Relaxed structures: BaTiO3

Biaxial strain was applied to BaTiO3 in the (0001) plane. Positive strain is tensile. The atoms and the rest of the lattice relaxed, so that the only stress is the imposed one.

BaTiO3 (R3m), -1% biaxial strain in the (0001) plane, relaxed in PBEsol (Quantum ESPRESSO):
{"group": "R3m", "cell": {"a": 5.593, "c": 6.969}, "sites": [["Ba", "3a", 0, 0, 0.0005], ["O", "9b", 0.0033, 0.5016, 0.0129], ["Ti", "3a", 0, 0, 0.4896]]}

BaTiO3 (R3m), +1% biaxial strain in the (0001) plane, relaxed in PBEsol (Quantum ESPRESSO):
{"group": "R3m", "cell": {"a": 5.706, "c": 6.924}, "sites": [["Ba", "3a", 0, 0, 0.001], ["O", "9b", 0.1698, 0.3397, 0.3187], ["Ti", "3a", 0, 0, 0.514]]}

BaTiO3 (R3m), +2% biaxial strain in the (0001) plane, relaxed in PBEsol (Quantum ESPRESSO):
{"group": "R3m", "cell": {"a": 5.762, "c": 6.904}, "sites": [["Ba", "3a", 0, 0, 0.0018], ["O", "9b", 0.1707, 0.3414, 0.3179], ["Ti", "3a", 0, 0, 0.5157]]}

BaTiO3 (R3m), +2% biaxial strain in the (0001) plane, other dimensions held, relaxed in PBEsol (Quantum ESPRESSO):
{"group": "R3m", "cell": {"a": 5.762, "c": 6.945}, "sites": [["Ba", "3a", 0, 0, 0.0024], ["O", "9b", 0.1708, 0.3417, 0.3174], ["Ti", "3a", 0, 0, 0.5166]]}
